Relaxed structures: In2AlAs3

In In2AlAs3, every In atom was replaced by B or Ga. Each began in the structure of In2AlAs3, and the atoms and the lattice relaxed within its symmetry.

In2AlAs3 (I-4m2), relaxed in rSCAN (GPAW):
{"group": "I-4m2", "cell": {"a": 4.21, "c": 17.872}, "sites": [["Al", "2d", 0, 0.5, 0.75], ["As", "2a", 0, 0, 0], ["As", "4e", 0, 0, 0.3243], ["In", "4f", 0, 0.5, 0.0873]]}

B2AlAs3 (I-4m2), relaxed in PBEsol (VASP):
{"group": "I-4m2", "cell": {"a": 3.55, "c": 15.67}, "sites": [["Al", "2d", 0, 0.5, 0.75], ["As", "2a", 0, 0, 0], ["As", "4e", 0, 0, 0.3522], ["B", "4f", 0, 0.5, 0.0742]]}

B2AlAs3 (I-4m2), relaxed in LDA (Quantum ESPRESSO):
{"group": "I-4m2", "cell": {"a": 3.526, "c": 15.55}, "sites": [["Al", "2d", 0, 0.5, 0.75], ["As", "2a", 0, 0, 0], ["As", "4e", 0, 0, 0.352], ["B", "4f", 0, 0.5, 0.0743]]}

B2AlAs3 (I-4m2), relaxed in rSCAN (GPAW):
{"group": "I-4m2", "cell": {"a": 3.559, "c": 15.66}, "sites": [["Al", "2d", 0, 0.5, 0.75], ["As", "2a", 0, 0, 0], ["As", "4e", 0, 0, 0.3513], ["B", "4f", 0, 0.5, 0.0745]]}

Ga2AlAs3 (I-4m2), relaxed in LDA (Quantum ESPRESSO):
{"group": "I-4m2", "cell": {"a": 3.978, "c": 16.807}, "sites": [["Al", "2d", 0, 0.5, 0.75], ["As", "2a", 0, 0, 0], ["As", "4e", 0, 0, 0.3335], ["Ga", "4f", 0, 0.5, 0.0831]]}

Ga2AlAs3 (I-4m2), relaxed in rSCAN (GPAW):
{"group": "I-4m2", "cell": {"a": 4.021, "c": 17.004}, "sites": [["Al", "2d", 0, 0.5, 0.75], ["As", "2a", 0, 0, 0], ["As", "4e", 0, 0, 0.3329], ["Ga", "4f", 0, 0.5, 0.0833]]}

Ga2AlAs3 (I-4m2), held on the lattice of In2AlAs3, relaxed in PBEsol (VASP):
{"group": "I-4m2", "cell": {"a": 4.209, "c": 17.814}, "sites": [["Al", "2d", 0, 0.5, 0.75], ["As", "2a", 0, 0, 0], ["As", "4e", 0, 0, 0.3331], ["Ga", "4f", 0, 0.5, 0.0833]]}

Ga2AlAs3 (I-4m2), held on the lattice of In2AlAs3, relaxed in LDA (Quantum ESPRESSO):
{"group": "I-4m2", "cell": {"a": 4.171, "c": 17.642}, "sites": [["Al", "2d", 0, 0.5, 0.75], ["As", "2a", 0, 0, 0], ["As", "4e", 0, 0, 0.3333], ["Ga", "4f", 0, 0.5, 0.0831]]}

Ga2AlAs3 (I-4m2), held on the lattice of In2AlAs3, relaxed in rSCAN (GPAW):
{"group": "I-4m2", "cell": {"a": 4.21, "c": 17.872}, "sites": [["Al", "2d", 0, 0.5, 0.75], ["As", "2a", 0, 0, 0], ["As", "4e", 0, 0, 0.3328], ["Ga", "4f", 0, 0.5, 0.0834]]}
